Relaxed structures: YScAgCu

In YScAgCu, one Cu atom in 8 was replaced by Li, Pd or Cd. All runs used one cell of 32 atoms, in which the atoms and the lattice relaxed.

YScAgCu (P4mm), relaxed in PBEsol (our DFT code):
{"group": "P4mm", "cell": {"a": 3.375, "c": 6.898}, "sites": [["Ag", "1b", 0.5, 0.5, 0.7088], ["Cu", "1b", 0.5, 0.5, 0.2668], ["Sc", "1a", 0, 0, 0.4709], ["Y", "1a", 0, 0, 0.0006]]}

YScAgCu (P4mm), relaxed in BEEF-vdW (VASP):
{"group": "P4mm", "cell": {"a": 3.446, "c": 7.052}, "sites": [["Ag", "1b", 0.5, 0.5, 0.7122], ["Cu", "1b", 0.5, 0.5, 0.2631], ["Sc", "1a", 0, 0, 0.4697], ["Y", "1a", 0, 0, 0.0019]]}

YScAgCu (P4mm), relaxed in HSE06 (our DFT code):
{"group": "P4mm", "cell": {"a": 3.434, "c": 7.022}, "sites": [["Ag", "1b", 0.5, 0.5, 0.7095], ["Cu", "1b", 0.5, 0.5, 0.2663], ["Sc", "1a", 0, 0, 0.4712], ["Y", "1a", 0, 0, 0.9999]]}

Li substituting for Cu in YScAgCu (P4mm), 1 in 8, relaxed in r2SCAN (our DFT code):
{"group": "I4mm", "cell": {"a": 9.686, "c": 13.957}, "sites": [["Ag", "2a", 0, 0, 0.1477], ["Ag", "2a", 0, 0, 0.6393], ["Ag", "4b", 0, 0.5, 0.1469], ["Ag", "8c", 0.2499, 0.2499, 0.6459], ["Cu", "2a", 0, 0, 0.8677], ["Cu", "4b", 0, 0.5, 0.3651], ["Cu", "8c", 0.2446, 0.2446, 0.3667], ["Li", "2a", 0, 0, 0.3687], ["Sc", "8d", 0, 0.2479, 0.7655], ["Sc", "8d", 0, 0.2561, 0.2623], ["Y", "8d", 0, 0.2481, 0.999], ["Y", "8d", 0, 0.2565, 0.5018]]}

Li substituting for Cu in YScAgCu (P4mm), 1 in 8, relaxed in PBEsol (our DFT code):
{"group": "I4mm", "cell": {"a": 9.591, "c": 13.795}, "sites": [["Ag", "2a", 0, 0, 0.1472], ["Ag", "2a", 0, 0, 0.6388], ["Ag", "4b", 0, 0.5, 0.1465], ["Ag", "8c", 0.2497, 0.2497, 0.6454], ["Cu", "2a", 0, 0, 0.8685], ["Cu", "4b", 0, 0.5, 0.3655], ["Cu", "8c", 0.2447, 0.2447, 0.3671], ["Li", "2a", 0, 0, 0.3698], ["Sc", "8d", 0, 0.2479, 0.7653], ["Sc", "8d", 0, 0.2554, 0.2621], ["Y", "8d", 0, 0.2483, 0.9993], ["Y", "8d", 0, 0.2565, 0.5017]]}

Li substituting for Cu in YScAgCu (P4mm), 1 in 8, relaxed in BEEF-vdW (VASP):
{"group": "I4mm", "cell": {"a": 9.789, "c": 14.092}, "sites": [["Ag", "2a", 0, 0, 0.1469], ["Ag", "2a", 0, 0, 0.6385], ["Ag", "4b", 0, 0.5, 0.144], ["Ag", "8c", 0.2497, 0.2497, 0.6435], ["Cu", "2a", 0, 0, 0.8697], ["Cu", "4b", 0, 0.5, 0.3681], ["Cu", "8c", 0.2449, 0.2449, 0.369], ["Li", "2a", 0, 0, 0.37], ["Sc", "8d", 0, 0.2483, 0.7657], ["Sc", "8d", 0, 0.2554, 0.263], ["Y", "8d", 0, 0.2482, 0.9988], ["Y", "8d", 0, 0.2549, 0.5007]]}

Li substituting for Cu in YScAgCu (P4mm), 1 in 8, relaxed in HSE06 (our DFT code):
{"group": "I4mm", "cell": {"a": 9.757, "c": 14.035}, "sites": [["Ag", "2a", 0, 0, 0.1468], ["Ag", "2a", 0, 0, 0.6391], ["Ag", "4b", 0, 0.5, 0.146], ["Ag", "8c", 0.2499, 0.2499, 0.6449], ["Cu", "2a", 0, 0, 0.8683], ["Cu", "4b", 0, 0.5, 0.3659], ["Cu", "8c", 0.2454, 0.2454, 0.3675], ["Li", "2a", 0, 0, 0.3694], ["Sc", "8d", 0, 0.2482, 0.7649], ["Sc", "8d", 0, 0.2557, 0.2621], ["Y", "8d", 0, 0.2483, 0.9996], ["Y", "8d", 0, 0.2554, 0.5021]]}

Pd substituting for Cu in YScAgCu (P4mm), 1 in 8, relaxed in r2SCAN (our DFT code):
{"group": "I4mm", "cell": {"a": 9.666, "c": 13.924}, "sites": [["Ag", "2a", 0, 0, 0.1423], ["Ag", "2a", 0, 0, 0.6461], ["Ag", "4b", 0, 0.5, 0.1462], ["Ag", "8c", 0.25, 0.25, 0.6461], ["Cu", "2a", 0, 0, 0.8682], ["Cu", "4b", 0, 0.5, 0.3657], ["Cu", "8c", 0.2488, 0.2488, 0.8661], ["Pd", "2a", 0, 0, 0.3698], ["Sc", "8d", 0, 0.25, 0.7647], ["Sc", "8d", 0, 0.2507, 0.2642], ["Y", "8d", 0, 0.2505, 0.9992], ["Y", "8d", 0, 0.2511, 0.5]]}

Pd substituting for Cu in YScAgCu (P4mm), 1 in 8, relaxed in PBEsol (our DFT code):
{"group": "I4mm", "cell": {"a": 9.572, "c": 13.77}, "sites": [["Ag", "2a", 0, 0, 0.1422], ["Ag", "2a", 0, 0, 0.6459], ["Ag", "4b", 0, 0.5, 0.1458], ["Ag", "8c", 0.25, 0.25, 0.6457], ["Cu", "2a", 0, 0, 0.8682], ["Cu", "4b", 0, 0.5, 0.3662], ["Cu", "8c", 0.2488, 0.2488, 0.8666], ["Pd", "2a", 0, 0, 0.3703], ["Sc", "8d", 0, 0.25, 0.7644], ["Sc", "8d", 0, 0.2505, 0.264], ["Y", "8d", 0, 0.2505, 0.9993], ["Y", "8d", 0, 0.2509, 0.5003]]}

Pd substituting for Cu in YScAgCu (P4mm), 1 in 8, relaxed in BEEF-vdW (VASP):
{"group": "I4mm", "cell": {"a": 9.772, "c": 14.075}, "sites": [["Ag", "2a", 0, 0, 0.1411], ["Ag", "2a", 0, 0, 0.6445], ["Ag", "4b", 0, 0.5, 0.1438], ["Ag", "8c", 0.2499, 0.2499, 0.1438], ["Cu", "2a", 0, 0, 0.8696], ["Cu", "4b", 0, 0.5, 0.3685], ["Cu", "8c", 0.2487, 0.2487, 0.8687], ["Pd", "2a", 0, 0, 0.3707], ["Sc", "8d", 0, 0.25, 0.765], ["Sc", "8d", 0, 0.2508, 0.2645], ["Y", "8d", 0, 0.2502, 0.9987], ["Y", "8d", 0, 0.2508, 0.4997]]}

Pd substituting for Cu in YScAgCu (P4mm), 1 in 8, relaxed in HSE06 (our DFT code):
{"group": "I4mm", "cell": {"a": 9.742, "c": 13.987}, "sites": [["Ag", "2a", 0, 0, 0.1417], ["Ag", "2a", 0, 0, 0.6455], ["Ag", "4b", 0, 0.5, 0.1449], ["Ag", "8c", 0.25, 0.25, 0.6452], ["Cu", "2a", 0, 0, 0.869], ["Cu", "4b", 0, 0.5, 0.3672], ["Cu", "8c", 0.2487, 0.2487, 0.8671], ["Pd", "2a", 0, 0, 0.3699], ["Sc", "8d", 0, 0.2499, 0.264], ["Sc", "8d", 0, 0.2505, 0.7641], ["Y", "8d", 0, 0.2502, 0.5002], ["Y", "8d", 0, 0.2506, 0.9998]]}

Cd substituting for Cu in YScAgCu (P4mm), 1 in 8, relaxed in r2SCAN (our DFT code):
{"group": "I4mm", "cell": {"a": 9.69, "c": 14.036}, "sites": [["Ag", "2a", 0, 0, 0.1473], ["Ag", "2a", 0, 0, 0.6432], ["Ag", "4b", 0, 0.5, 0.1458], ["Ag", "8c", 0.2499, 0.2499, 0.6465], ["Cd", "2a", 0, 0, 0.3692], ["Cu", "2a", 0, 0, 0.8665], ["Cu", "4b", 0, 0.5, 0.3659], ["Cu", "8c", 0.2468, 0.2468, 0.3651], ["Sc", "8d", 0, 0.2482, 0.7656], ["Sc", "8d", 0, 0.2592, 0.2613], ["Y", "8d", 0, 0.2473, 0.9986], ["Y", "8d", 0, 0.2578, 0.5034]]}

Cd substituting for Cu in YScAgCu (P4mm), 1 in 8, relaxed in PBEsol (our DFT code):
{"group": "I4mm", "cell": {"a": 9.596, "c": 13.871}, "sites": [["Ag", "2a", 0, 0, 0.147], ["Ag", "2a", 0, 0, 0.6424], ["Ag", "4b", 0, 0.5, 0.1455], ["Ag", "8c", 0.2498, 0.2498, 0.6461], ["Cd", "2a", 0, 0, 0.3699], ["Cu", "2a", 0, 0, 0.8671], ["Cu", "4b", 0, 0.5, 0.3664], ["Cu", "8c", 0.2467, 0.2467, 0.3656], ["Sc", "8d", 0, 0.2482, 0.7653], ["Sc", "8d", 0, 0.2588, 0.2612], ["Y", "8d", 0, 0.2474, 0.9988], ["Y", "8d", 0, 0.258, 0.5035]]}

Cd substituting for Cu in YScAgCu (P4mm), 1 in 8, relaxed in BEEF-vdW (VASP):
{"group": "I4mm", "cell": {"a": 9.811, "c": 14.149}, "sites": [["Ag", "2a", 0, 0, 0.1456], ["Ag", "2a", 0, 0, 0.6404], ["Ag", "4b", 0, 0.5, 0.1433], ["Ag", "8c", 0.25, 0.25, 0.644], ["Cd", "2a", 0, 0, 0.3703], ["Cu", "2a", 0, 0, 0.8688], ["Cu", "4b", 0, 0.5, 0.369], ["Cu", "8c", 0.2469, 0.2469, 0.3681], ["Sc", "8d", 0, 0.2483, 0.7657], ["Sc", "8d", 0, 0.2597, 0.2618], ["Y", "8d", 0, 0.2473, 0.9982], ["Y", "8d", 0, 0.2576, 0.5027]]}

Cd substituting for Cu in YScAgCu (P4mm), 1 in 8, relaxed in HSE06 (our DFT code):
{"group": "I4mm", "cell": {"a": 9.758, "c": 14.129}, "sites": [["Ag", "2a", 0, 0, 0.1469], ["Ag", "2a", 0, 0, 0.6429], ["Ag", "4b", 0, 0.5, 0.1449], ["Ag", "8c", 0.2499, 0.2499, 0.6456], ["Cd", "2a", 0, 0, 0.3696], ["Cu", "2a", 0, 0, 0.8673], ["Cu", "4b", 0, 0.5, 0.3666], ["Cu", "8c", 0.2471, 0.2471, 0.3659], ["Sc", "8d", 0, 0.2488, 0.7649], ["Sc", "8d", 0, 0.2591, 0.261], ["Y", "8d", 0, 0.2477, 0.9994], ["Y", "8d", 0, 0.257, 0.5037]]}
